Relaxed structures: TlGaO2

In TlGaO2, every Ga atom was replaced by Al, Sc or In. Each began in the structure of TlGaO2, and the atoms and the lattice relaxed within its symmetry.

TlGaO2 (Ima2), relaxed in PBEsol (VASP):
{"group": "Ima2", "cell": {"a": 5.76, "b": 8.028, "c": 5.353}, "sites": [["Ga", "4b", 0.25, 0.6269, 0.4786], ["O", "4a", 0, 0, 0.8673], ["O", "4b", 0.25, 0.6675, 0.8179], ["Tl", "4b", 0.25, 0.1293, 0.5009]]}

TlAlO2 (Ima2), relaxed in PBEsol (VASP):
{"group": "Ima2", "cell": {"a": 5.646, "b": 7.831, "c": 5.341}, "sites": [["Al", "4b", 0.25, 0.626, 0.476], ["O", "4a", 0, 0, 0.8983], ["O", "4b", 0.25, 0.6836, 0.7959], ["Tl", "4b", 0.25, 0.1259, 0.4946]]}

TlAlO2 (Ima2), relaxed in r2SCAN (VASP):
{"group": "Ima2", "cell": {"a": 5.653, "b": 7.852, "c": 5.389}, "sites": [["Al", "4b", 0.25, 0.1258, 0.4761], ["O", "4a", 0, 0, 0.4063], ["O", "4b", 0.25, 0.1894, 0.7892], ["Tl", "4b", 0.25, 0.6239, 0.493]]}

TlScO2 (Ima2), relaxed in PBEsol (VASP):
{"group": "Ima2", "cell": {"a": 6.076, "b": 8.352, "c": 5.549}, "sites": [["O", "4a", 0, 0, 0.8497], ["O", "4b", 0.25, 0.6545, 0.8288], ["Sc", "4b", 0.25, 0.6287, 0.4739], ["Tl", "4b", 0.25, 0.1224, 0.5122]]}

TlScO2 (Ima2), relaxed in r2SCAN (VASP):
{"group": "Ima2", "cell": {"a": 6.119, "b": 8.445, "c": 5.589}, "sites": [["O", "4a", 0, 0, 0.3517], ["O", "4b", 0.25, 0.1564, 0.8277], ["Sc", "4b", 0.25, 0.1284, 0.4741], ["Tl", "4b", 0.25, 0.6199, 0.5112]]}

TlInO2 (Ima2), relaxed in PBEsol (VASP):
{"group": "Ima2", "cell": {"a": 6.079, "b": 8.513, "c": 5.638}, "sites": [["In", "4b", 0.25, 0.1294, 0.4812], ["O", "4a", 0, 0, 0.3255], ["O", "4b", 0.25, 0.1448, 0.844], ["Tl", "4b", 0.25, 0.6246, 0.5141]]}

TlInO2 (Ima2), relaxed in r2SCAN (VASP):
{"group": "Ima2", "cell": {"a": 6.123, "b": 8.601, "c": 5.652}, "sites": [["In", "4b", 0.25, 0.129, 0.4801], ["O", "4a", 0, 0, 0.3302], ["O", "4b", 0.25, 0.1478, 0.842], ["Tl", "4b", 0.25, 0.6215, 0.5125]]}

TlAlO2 (Ima2), held on the lattice of TlGaO2, relaxed in HSE06 (VASP):
{"group": "Ima2", "cell": {"a": 5.81, "b": 8.085, "c": 5.423}, "sites": [["Al", "4b", 0.25, 0.1247, 0.4743], ["O", "4a", 0, 0, 0.4134], ["O", "4b", 0.25, 0.1978, 0.7811], ["Tl", "4b", 0.25, 0.6176, 0.4958]]}

TlAlO2 (Ima2), held on the lattice of TlGaO2, relaxed in PBEsol (VASP):
{"group": "Ima2", "cell": {"a": 5.761, "b": 8.027, "c": 5.353}, "sites": [["Al", "4b", 0.25, 0.1251, 0.4746], ["O", "4a", 0, 0, 0.4039], ["O", "4b", 0.25, 0.1893, 0.7916], ["Tl", "4b", 0.25, 0.6204, 0.4946]]}

TlAlO2 (Ima2), held on the lattice of TlGaO2, relaxed in r2SCAN (VASP):
{"group": "Ima2", "cell": {"a": 5.79, "b": 8.081, "c": 5.392}, "sites": [["Al", "4b", 0.25, 0.1247, 0.4748], ["O", "4a", 0, 0, 0.4125], ["O", "4b", 0.25, 0.1959, 0.7845], ["Tl", "4b", 0.25, 0.6185, 0.4929]]}
